Relaxed structures: Cd

In pure Cd, every Cd atom was replaced by Li, Al, Zn or Ag. Each began in the structure of Cd, and the atoms and the lattice relaxed within its symmetry.

Cd (P63/mmc), relaxed in PBE+D3(BJ) (Quantum ESPRESSO):
{"group": "P6_3/mmc", "cell": {"a": 3.033, "c": 5.304}, "sites": [["Cd", "2c", "1/3", "2/3", 0.25]]}

Li (P63/mmc), relaxed in PBE+D3(BJ) (Quantum ESPRESSO) (doubtful):
{"group": "P6_3/mmc", "cell": {"a": 2.96, "c": 4.827}, "sites": [["Li", "2c", "1/3", "2/3", 0.25]]}

Al (P63/mmc), relaxed in PBE+D3(BJ) (Quantum ESPRESSO):
{"group": "P6_3/mmc", "cell": {"a": 2.794, "c": 4.698}, "sites": [["Al", "2c", "1/3", "2/3", 0.25]]}

Ag (P63/mmc), relaxed in PBE+D3(BJ) (Quantum ESPRESSO):
{"group": "P6_3/mmc", "cell": {"a": 2.885, "c": 4.708}, "sites": [["Ag", "2c", "1/3", "2/3", 0.25]]}
